Relaxed structures: Y2Sc3InN6

In Y2Sc3InN6, a fraction x of the Sc atoms was replaced by Al. Every composition used one cell of 12 atoms with 3 of these sites, and the atoms and the lattice relaxed.

Y2Sc2AlInN6 (Cm), relaxed in PBEsol (VASP):
{"group": "Cm", "cell": {"a": 16.78, "b": 3.24, "c": 5.636, "beta": 109.45}, "sites": [["Al", "2a", 0.3297, 0, 0.6621], ["In", "2a", 0.0007, 0.5, 0.5032], ["N", "2a", 0.0825, 0.5, 0.9289], ["N", "2a", 0.0842, 0, 0.4056], ["N", "2a", 0.2499, 0, 0.2691], ["N", "2a", 0.2559, 0.5, 0.7332], ["N", "2a", 0.4101, 0.5, 0.6037], ["N", "2a", 0.4174, 0, 0.0632], ["Sc", "2a", 0.1661, 0.5, 0.3308], ["Sc", "2a", 0.4977, 0.5, 0.9928], ["Y", "2a", 0.1681, 0, 0.8293], ["Y", "2a", 0.3378, 0.5, 0.178]]}

Y2ScAl2InN6 (C2/m), relaxed in PBEsol (VASP):
{"group": "C2/m", "cell": {"a": 16.604, "b": 3.186, "c": 5.559, "beta": 109.17}, "sites": [["Al", "4i", 0.1704, 0.5, 0.3368], ["In", "2d", 0, 0.5, 0.5], ["N", "4i", 0.0831, 0.5, 0.931], ["N", "4i", 0.0902, 0, 0.3973], ["N", "4i", 0.2447, 0, 0.2761], ["Sc", "2a", 0, 0, 0], ["Y", "4i", 0.1661, 0, 0.8222]]}

Y2Al3InN6 (C2/m), relaxed in PBEsol (VASP):
{"group": "C2/m", "cell": {"a": 16.209, "b": 3.162, "c": 5.442, "beta": 109.06}, "sites": [["Al", "2a", 0, 0, 0], ["Al", "4i", 0.1684, 0.5, 0.0051], ["In", "2d", 0, 0.5, 0.5], ["N", "4i", 0.0782, 0.5, 0.218], ["N", "4i", 0.0847, 0, 0.7901], ["N", "4i", 0.2465, 0, 0.2177], ["Y", "4i", 0.1627, 0, 0.502]]}
